Crystal record: HfWTi2Si4 (Pm)

The starting structure is that of TiSi (Pnma), with 1/4 of the Ti replaced by W and 1/4 of the Ti replaced by Hf in one ordered arrangement.

PBEsol: plane-wave DFT (GPAW), gave the structure
PET-MAD-S 1.6: machine-learned potential, relaxed for itself

Computing times, on virtual CPUs of a shared server
Method | k-points | One run
PBEsol (GPAW) | 7×9×5 | 2.6 min on 8 CPUs
PET-MAD-S 1.6 | n/a | under 1 s on 1 CPU
One run is the wall time to compute the 8-atom cell from scratch, at fixed geometry with those k-points, plus any analysis of its bands, orbitals and charges, which differs between methods.

The density of states is a broadened average over interpolated bands, and can be 20% or more from the value at the Fermi level itself.

Monoclinic, Pm (No. 6), with a = 4.999 Å, b = 3.707 Å, c = 6.446 Å, β = 91.2°
Si 1b (0.860, 1/2, 0.531), 1a (0.152, 0, 0.451), 1a (0.356, 0, 0.962), 1b (0.638, 1/2, 0.055)
Ti 1b (0.370, 1/2, 0.676), 1b (0.130, 1/2, 0.176)
Hf 1a (0.867, 0, 0.824)
W 1a (0.627, 0, 0.325)

Property | Method and value
Formation energy (eV/atom) | PBEsol gives −0.636, PET-MAD-S 1.6 gives −0.614
Volume per atom (Å³) | PBEsol gives 14.93, PET-MAD-S 1.6 gives 14.98
Bulk modulus (GPa) | PET-MAD-S 1.6 gives 164
Density of states at E_F (states/eV per atom) | PBEsol gives 0.56

It has no band gap in PBEsol, and the states at the Fermi level are mainly Ti d and W d.

At 0 K, PET-MAD-S 1.6 finds it unstable, with imaginary vibration in a supercell of 64 atoms (down to 79i cm⁻¹).